Relaxed structures: RhBi

In RhBi, every Bi atom was replaced by Cd, Sn or Te. Each began in the structure of RhBi, and the atoms and the lattice relaxed within its symmetry.

RhBi (P63/mmc), relaxed in PBEsol (VASP):
{"group": "P6_3/mmc", "cell": {"a": 4.114, "c": 5.634}, "sites": [["Bi", "2c", "1/3", "2/3", 0.25], ["Rh", "2a", 0, 0, 0]]}

RhBi (P63/mmc), relaxed in PBE (CP2K):
{"group": "P6_3/mmc", "cell": {"a": 4.247, "c": 5.73}, "sites": [["Bi", "2c", "1/3", "2/3", 0.25], ["Rh", "2a", 0, 0, 0]]}

RhCd (P63/mmc), relaxed in PBEsol (VASP):
{"group": "P6_3/mmc", "cell": {"a": 4.318, "c": 4.826}, "sites": [["Cd", "2c", "1/3", "2/3", 0.25], ["Rh", "2a", 0, 0, 0]]}

RhCd (P63/mmc), relaxed in r2SCAN (VASP):
{"group": "P6_3/mmc", "cell": {"a": 4.375, "c": 4.822}, "sites": [["Cd", "2c", "1/3", "2/3", 0.25], ["Rh", "2a", 0, 0, 0]]}

RhCd (P63/mmc), relaxed in PBE (CP2K):
{"group": "P6_3/mmc", "cell": {"a": 4.415, "c": 4.91}, "sites": [["Cd", "2c", "1/3", "2/3", 0.25], ["Rh", "2a", 0, 0, 0]]}

RhSn (P63/mmc), relaxed in PBEsol (VASP):
{"group": "P6_3/mmc", "cell": {"a": 3.906, "c": 5.685}, "sites": [["Rh", "2a", 0, 0, 0], ["Sn", "2c", "1/3", "2/3", 0.25]]}

RhSn (P63/mmc), relaxed in PBE (CP2K):
{"group": "P6_3/mmc", "cell": {"a": 4.028, "c": 5.763}, "sites": [["Rh", "2a", 0, 0, 0], ["Sn", "2c", "1/3", "2/3", 0.25]]}

RhTe (P63/mmc), relaxed in PBEsol (VASP):
{"group": "P6_3/mmc", "cell": {"a": 4.006, "c": 5.606}, "sites": [["Rh", "2a", 0, 0, 0], ["Te", "2c", "1/3", "2/3", 0.25]]}

RhTe (P63/mmc), relaxed in r2SCAN (VASP):
{"group": "P6_3/mmc", "cell": {"a": 4.023, "c": 5.714}, "sites": [["Rh", "2a", 0, 0, 0], ["Te", "2c", "1/3", "2/3", 0.25]]}

RhTe (P63/mmc), relaxed in PBE (CP2K):
{"group": "P6_3/mmc", "cell": {"a": 4.122, "c": 5.749}, "sites": [["Rh", "2a", 0, 0, 0], ["Te", "2c", "1/3", "2/3", 0.25]]}

RhTe (P63/mmc), held on the lattice of RhBi, relaxed in PBEsol (VASP):
{"group": "P6_3/mmc", "cell": {"a": 4.114, "c": 5.634}, "sites": [["Rh", "2a", 0, 0, 0], ["Te", "2c", "1/3", "2/3", 0.25]]}

RhTe (P63/mmc), held on the lattice of RhBi, relaxed in r2SCAN (VASP):
{"group": "P6_3/mmc", "cell": {"a": 4.131, "c": 5.697}, "sites": [["Rh", "2a", 0, 0, 0], ["Te", "2c", "1/3", "2/3", 0.25]]}

RhTe (P63/mmc), held on the lattice of RhBi, relaxed in PBE (CP2K):
{"group": "P6_3/mmc", "cell": {"a": 4.247, "c": 5.73}, "sites": [["Rh", "2a", 0, 0, 0], ["Te", "2c", "1/3", "2/3", 0.25]]}
